Relaxed structures: HgZn2Te3

In HgZn2Te3, one Te atom in 18 (site 1 of 6) was replaced by Cl or Bi. All runs used one cell of 36 atoms, in which the atoms and the lattice relaxed.

Cl substituting for Te (site 1 of 6) in HgZn2Te3 (Cm), 1 in 18, relaxed in r2SCAN:
36
Lattice="2.8306 0 -10.2177 -8.2156 -6.5999 -0.05 -8.2156 6.5999 -0.05" pbc="T T T"
Hg -0.959 -2.2 -9.752
Hg -9.128 0.197 -9.571
Hg -0.912 2.003 -9.521
Zn -4.873 4.4 -9.17
Zn -4.825 -4.385 -9.149
Zn -4.825 -0.015 -9.149
Te -3.492 -2.2 -8.482
Te -11.765 -0.012 -8.545
Te -3.549 2.212 -8.495
Te -7.134 4.4 -7.797
Te -7.045 -4.373 -7.683
Te -7.045 -0.027 -7.683
Zn -7.313 2.223 -6.267
Zn -7.358 -2.2 -6.187
Zn 0.902 -0.023 -6.217
Hg -11.258 0.042 -5.756
Hg -3.025 -2.2 -5.679
Hg -3.043 2.158 -5.706
Te -9.708 -2.2 -4.992
Te -9.627 2.205 -4.991
Te -1.411 -0.005 -4.941
Te -13.724 0.013 -4.375
Te -5.513 -2.2 -4.323
Te -5.509 2.187 -4.325
Zn -5.585 4.4 -2.883
Zn -5.742 -4.382 -2.836
Zn -5.742 -0.018 -2.836
Zn -9.437 -2.2 -2.39
Zn -9.318 2.219 -2.371
Zn -1.102 -0.019 -2.321
Te -8.105 -4.374 -1.561
Cl -11.77 -2.2 -1.562
Te -8.105 -0.026 -1.561
Te -7.958 4.4 -1.595
Te -3.573 0.021 -1.29
Te -11.789 2.179 -1.34

Cl substituting for Te (site 1 of 6) in HgZn2Te3 (Cm), 1 in 18, relaxed in PBEsol:
36
Lattice="2.7977 0 -10.1248 -8.1297 -6.5515 -0.0522 -8.1297 6.5515 -0.0522" pbc="T T T"
Hg -0.945 -2.184 -9.676
Hg -9.031 0.181 -9.505
Hg -0.901 2.002 -9.453
Zn -4.773 -4.352 -9.069
Zn -4.773 -0.016 -9.069
Zn -4.819 4.368 -9.09
Te -11.636 -0.011 -8.47
Te -3.451 -2.184 -8.406
Te -3.507 2.195 -8.418
Te -7.065 4.368 -7.734
Te -6.98 -4.34 -7.619
Te -6.98 -0.028 -7.619
Zn 0.892 -0.024 -6.17
Zn -7.238 2.208 -6.222
Zn -7.291 -2.184 -6.133
Hg -11.143 0.043 -5.708
Hg -3.013 2.141 -5.656
Hg -2.989 -2.184 -5.635
Te -9.532 2.189 -4.95
Te -9.624 -2.184 -4.942
Te -1.402 -0.006 -4.898
Te -5.452 -2.184 -4.292
Te -13.584 0.014 -4.339
Te -5.454 2.17 -4.286
Zn -5.688 -4.347 -2.816
Zn -5.688 -0.021 -2.816
Zn -5.513 4.368 -2.849
Zn -9.354 -2.184 -2.356
Zn -9.215 2.204 -2.352
Zn -1.085 -0.02 -2.3
Te -7.872 4.368 -1.584
Te -8.026 -4.341 -1.549
Cl -11.655 -2.184 -1.501
Te -8.026 -0.027 -1.549
Te -3.537 0.024 -1.28
Te -11.667 2.159 -1.332

Bi substituting for Te (site 1 of 6) in HgZn2Te3 (Cm), 1 in 18, relaxed in r2SCAN:
36
Lattice="2.8871 0 -10.2426 -8.2908 -6.5117 -0.026 -8.2908 6.5117 -0.026" pbc="T T T"
Hg -0.967 -2.171 -9.788
Hg -9.256 -0.302 -9.663
Hg -0.966 2.473 -9.637
Zn -4.844 -4.34 -9.14
Zn -4.844 -0.001 -9.14
Zn -4.897 4.341 -9.108
Te -3.483 -2.171 -8.466
Te -11.811 -0.013 -8.458
Te -3.52 2.183 -8.432
Te -7.136 -4.336 -7.782
Te -7.136 -0.006 -7.782
Te -7.219 4.341 -7.805
Zn -7.322 -2.171 -6.269
Zn 0.854 0.005 -6.27
Zn -7.437 2.165 -6.296
Hg -3.042 -2.171 -5.655
Hg -11.366 -0.049 -5.657
Hg -3.075 2.22 -5.631
Te -9.635 -2.171 -4.976
Te -9.722 2.148 -4.954
Te -1.431 0.022 -4.928
Te -13.893 -0.006 -4.413
Te -5.602 2.177 -4.387
Te -5.521 -2.171 -4.315
Zn -5.869 4.341 -2.86
Zn -5.67 -4.372 -2.827
Zn -5.67 0.031 -2.827
Zn -9.283 -2.171 -2.34
Zn -1.163 0.02 -2.297
Zn -9.454 2.151 -2.323
Te -8.021 -4.368 -1.546
Bi -11.851 -2.171 -1.514
Te -8.021 0.027 -1.546
Te -8.161 4.341 -1.523
Te -3.587 0.125 -1.182
Te -11.878 2.046 -1.208

Bi substituting for Te (site 1 of 6) in HgZn2Te3 (Cm), 1 in 18, relaxed in PBEsol:
36
Lattice="2.8589 0 -10.1574 -8.218 -6.4491 -0.0281 -8.218 6.4491 -0.0281" pbc="T T T"
Hg -0.961 -2.15 -9.725
Hg -9.181 -0.313 -9.584
Hg -0.963 2.463 -9.556
Zn -4.799 -4.298 -9.063
Zn -4.799 -0.001 -9.063
Zn -4.863 4.299 -9.031
Te -3.445 -2.15 -8.392
Te -11.706 -0.017 -8.384
Te -3.488 2.167 -8.356
Te -7.171 4.299 -7.751
Te -7.079 -4.289 -7.729
Te -7.079 -0.01 -7.729
Zn -7.378 2.142 -6.254
Zn -7.252 -2.15 -6.217
Zn 0.84 0.008 -6.226
Hg -3.015 -2.15 -5.61
Hg -11.265 -0.052 -5.611
Hg -3.047 2.202 -5.583
Te -9.546 -2.15 -4.931
Te -1.422 0.024 -4.886
Te -9.64 2.125 -4.914
Te -13.775 -0.008 -4.388
Te -5.557 2.158 -4.36
Te -5.47 -2.15 -4.274
Zn -5.615 -4.337 -2.804
Zn -5.615 0.038 -2.804
Zn -5.84 4.299 -2.843
Zn -9.181 -2.15 -2.32
Zn -1.159 0.025 -2.275
Zn -9.377 2.125 -2.303
Te -7.943 -4.331 -1.531
Bi -11.746 -2.15 -1.536
Te -7.943 0.032 -1.531
Te -8.103 4.299 -1.506
Te -3.558 0.146 -1.162
Te -11.776 2.004 -1.19
